PbZn4S4Te (Imm2)

This crystal was modelled from PbCd4S4Te (Imm2; itself made from Cd5S4Te by substitution) by replacing Cd by Zn.

How was it computed?
We optimised the atoms and lattice with plane-wave r2SCAN in VASP, keeping the symmetry. We then ran the hybrid HSE06 (VASP) on the result. For comparison we relaxed it with PBEsol (VASP).

Computing times, on virtual CPUs of a shared Intel Xeon server
Method | k-points | One run
r2SCAN (VASP) | 5×5×5 | 3 min on 6 CPUs
PBEsol (VASP) | 5×5×5 | 3.1 min on 1 CPU
HSE06 (VASP) | 3×3×3 | 4.1 min on 16 CPUs
One run is the wall time to compute the 10-atom cell from scratch, at fixed geometry with those k-points, plus any analysis of its bands, orbitals and charges, which differs between methods.

A machine-learned potential finds that this structure, once disturbed, distorts and gains at least 44 meV per atom. Spin-orbit coupling is left out of the properties listed below, though the crystal holds Pb and Te. The formation energy's elemental references include the S8 molecule.

Where are the atoms?
The crystal is orthorhombic (Imm2). Its primitive cell in extended XYZ format, in Å:
10
Lattice="0 -4.0379 0 -3.9451 0 0 1.9725 -2.019 -14.8839" pbc="T T T"
S -1.973 -4.038 -11.221
S 0 -2.019 -13.749
S 0 -2.019 -1.401
S -1.973 -4.038 -3.937
Zn 0 -4.038 -5.231
Zn 0 -4.038 -12.492
Zn 0 -4.038 -0.146
Zn -1.973 -2.019 -2.683
Te 0 -2.019 -6.872
Pb -1.973 -2.019 -9.245

What does the calculation predict?
Band gap (eV): r2SCAN gives 0.75, HSE06 gives 1.15, PBEsol gives 0.44
Formation energy (eV/atom): r2SCAN gives −0.729, PBEsol gives −0.571
Volume per atom (Å³): r2SCAN gives 23.71, PBEsol gives 23.23
Harmonic-mean hole mass (m_e): r2SCAN gives 0.78, PBEsol gives 0.69

In r2SCAN the gap is indirect; the valence edge is mainly Te p.

What is known of its stability?
At 0 K, the machine-learned potential PET-OMAD-S finds a vibration that is very soft or unstable.